Relaxed structures: MoReS4

In MoReS4 at 1.5 GPa, every Mo atom was replaced by Nb or W. Each began in the structure of MoReS4, and the atoms and the lattice relaxed at 1.5 GPa within its symmetry.

NbReS4 (R3m), at 1.5 GPa, spin-polarized, relaxed in PBE+D3(BJ) (VASP):
{"group": "R3m", "cell": {"a": 3.238, "c": 33.483}, "sites": [["Nb", "3a", 0, 0, 0.9994], ["Re", "3a", 0, 0, 0.5009], ["S", "3a", 0, 0, 0.2855], ["S", "3a", 0, 0, 0.3798], ["S", "3a", 0, 0, 0.7897], ["S", "3a", 0, 0, 0.8788]]}

WReS4 (R3m), at 1.5 GPa, relaxed in PBE+D3(BJ) (VASP):
{"group": "R3m", "cell": {"a": 3.137, "c": 35.396}, "sites": [["Re", "3a", 0, 0, 0.5002], ["S", "3a", 0, 0, 0.2889], ["S", "3a", 0, 0, 0.3782], ["S", "3a", 0, 0, 0.789], ["S", "3a", 0, 0, 0.8774], ["W", "3a", 0, 0, 0.0002]]}
